Relaxed structures: InAlPAs

Hydrostatic pressure was applied to InAlPAs. The atoms and the lattice relaxed at each pressure.

InAlPAs (P3m1), relaxed in r2SCAN (VASP):
{"group": "P3m1", "cell": {"a": 4.085, "c": 6.713}, "sites": [["Al", "1a", 0, 0, 0.5063], ["As", "1c", "2/3", "1/3", 0.3892], ["In", "1c", "2/3", "1/3", 0.9956], ["P", "1a", 0, 0, 0.8589]]}

InAlPAs (P3m1), at 1 GPa, relaxed in r2SCAN (VASP):
{"group": "P3m1", "cell": {"a": 4.066, "c": 6.685}, "sites": [["Al", "1a", 0, 0, 0.5061], ["As", "1c", "2/3", "1/3", 0.3892], ["In", "1c", "2/3", "1/3", 0.9958], ["P", "1a", 0, 0, 0.8588]]}

InAlPAs (P3m1), at 1 GPa, relaxed in PBEsol (VASP):
{"group": "P3m1", "cell": {"a": 4.059, "c": 6.665}, "sites": [["Al", "1a", 0, 0, 0.5059], ["As", "1c", "2/3", "1/3", 0.3887], ["In", "1c", "2/3", "1/3", 0.9956], ["P", "1a", 0, 0, 0.8598]]}

InAlPAs (P3m1), at 2 GPa, relaxed in r2SCAN (VASP):
{"group": "P3m1", "cell": {"a": 4.048, "c": 6.659}, "sites": [["Al", "1a", 0, 0, 0.506], ["As", "1c", "2/3", "1/3", 0.3892], ["In", "1c", "2/3", "1/3", 0.9961], ["P", "1a", 0, 0, 0.8587]]}

InAlPAs (P3m1), at 2 GPa, relaxed in PBEsol (VASP):
{"group": "P3m1", "cell": {"a": 4.041, "c": 6.638}, "sites": [["Al", "1a", 0, 0, 0.5058], ["As", "1c", "2/3", "1/3", 0.3887], ["In", "1c", "2/3", "1/3", 0.9958], ["P", "1a", 0, 0, 0.8597]]}

InAlPAs (P3m1), at 3 GPa, relaxed in r2SCAN (VASP):
{"group": "P3m1", "cell": {"a": 4.031, "c": 6.634}, "sites": [["Al", "1a", 0, 0, 0.5058], ["As", "1c", "2/3", "1/3", 0.3892], ["In", "1c", "2/3", "1/3", 0.9964], ["P", "1a", 0, 0, 0.8586]]}

InAlPAs (P3m1), at 3 GPa, relaxed in PBEsol (VASP):
{"group": "P3m1", "cell": {"a": 4.023, "c": 6.612}, "sites": [["Al", "1a", 0, 0, 0.5056], ["As", "1c", "2/3", "1/3", 0.3887], ["In", "1c", "2/3", "1/3", 0.9961], ["P", "1a", 0, 0, 0.8596]]}
